Crystal record: TaNbCo3Al3 (P4mm)

The starting structure is that of TaNbAl6 (P4/mmm), with 1/2 of the Al replaced by Co in one ordered arrangement.

r2SCAN: meta-GGA DFT (VASP), gave the structure
HSE06: hybrid DFT (VASP), at the r2SCAN geometry
PBEsol: plane-wave DFT (VASP), relaxed for itself
MACE-MPA-0: machine-learned potential, relaxed for itself

Computing times, on virtual CPUs of a shared Intel Xeon server
Method | k-points | One run
r2SCAN (VASP) | 10×10×5 | not given
r2SCAN (GPAW) | 10×10×5 | 3.2 min on 8 CPUs
PBEsol (VASP) | 10×10×5 | not given
SCAN (VASP) | 10×10×5 | not given
MS-B86bl (VASP) | 10×10×5 | not given
HSE06 (VASP) | 8×8×4 | not given
MACE-MPA-0 | n/a | under 1 s on 1 CPU
One run is the wall time to compute the 8-atom cell from scratch, at fixed geometry with those k-points, plus any analysis of its bands, orbitals and charges, which differs between methods. HSE06 (VASP) takes its exact exchange from every second k-point along each axis.

The properties listed below are for a state with no moment on Co. HSE06 tends to make a metal's bands too wide and its moments too large, so a GGA is often nearer to measurement. The density of states is a broadened average over interpolated bands, and can be 20% or more from the value at the Fermi level itself. A review of the runs doubts the density of states from r2SCAN (VASP) and SCAN (VASP), as the average over energy may be far from the value at the Fermi level itself, and can even change the other way.

The crystal is tetragonal (P4mm). Its primitive cell in extended XYZ format, in Å:
8
Lattice="-3.843 0 0 0 -3.843 0 0 0 7.4336" pbc="T T T"
Al -1.921 -1.921 7.176
Al 0 -1.921 1.979
Al -1.921 0 1.979
Co 0 0 3.59
Co -1.921 0 5.511
Co 0 -1.921 5.511
Nb 0 0 7.375
Ta -1.921 -1.921 4.047

Property | r2SCAN | HSE06 | PBEsol | MACE-MPA-0
Formation energy (eV/atom) | −0.161 | n/a | −0.238 | −0.272
Volume per atom (Å³) | 13.72 | n/a | 13.60 | 13.94
Bulk modulus (GPa) | n/a | n/a | n/a | 169
Density of states at E_F (states/eV per atom) | 0.83 | 0.41 | 0.88 | n/a

It has no band gap in r2SCAN, and the states at the Fermi level are mainly Co d. It has none in HSE06 either.

At 0 K, MACE-MPA-0 finds no imaginary vibration in a supercell of 32 atoms.